Relaxed structures: Ga5In3N8

In Ga5In3N8, every N atom was replaced by P, As or Sb. Each began in the structure of Ga5In3N8, and the atoms and the lattice relaxed within its symmetry.

Ga5In3P8 (P3m1), relaxed in r2SCAN+rVV10:
{"group": "P3m1", "cell": {"a": 3.946, "c": 26.173}, "sites": [["Ga", "1b", "1/3", "2/3", 0.2522], ["Ga", "1b", "1/3", "2/3", 0.7446], ["Ga", "1c", "2/3", "1/3", 0.1326], ["Ga", "1c", "2/3", "1/3", 0.3715], ["Ga", "1c", "2/3", "1/3", 0.6253], ["In", "1b", "1/3", "2/3", 0.0065], ["In", "1b", "1/3", "2/3", 0.4991], ["In", "1c", "2/3", "1/3", 0.8721], ["P", "1b", "1/3", "2/3", 0.1037], ["P", "1b", "1/3", "2/3", 0.3427], ["P", "1b", "1/3", "2/3", 0.5963], ["P", "1b", "1/3", "2/3", 0.8345], ["P", "1c", "2/3", "1/3", 0.2231], ["P", "1c", "2/3", "1/3", 0.4614], ["P", "1c", "2/3", "1/3", 0.7158], ["P", "1c", "2/3", "1/3", 0.9686]]}

Ga5In3As8 (P3m1), relaxed in r2SCAN+rVV10:
{"group": "P3m1", "cell": {"a": 4.092, "c": 27.116}, "sites": [["As", "1b", "1/3", "2/3", 0.1031], ["As", "1b", "1/3", "2/3", 0.3428], ["As", "1b", "1/3", "2/3", 0.5962], ["As", "1b", "1/3", "2/3", 0.8351], ["As", "1c", "2/3", "1/3", 0.2229], ["As", "1c", "2/3", "1/3", 0.4618], ["As", "1c", "2/3", "1/3", 0.716], ["As", "1c", "2/3", "1/3", 0.9687], ["Ga", "1b", "1/3", "2/3", 0.252], ["Ga", "1b", "1/3", "2/3", 0.745], ["Ga", "1c", "2/3", "1/3", 0.1321], ["Ga", "1c", "2/3", "1/3", 0.3717], ["Ga", "1c", "2/3", "1/3", 0.6252], ["In", "1b", "1/3", "2/3", 0.006], ["In", "1b", "1/3", "2/3", 0.4991], ["In", "1c", "2/3", "1/3", 0.8723]]}
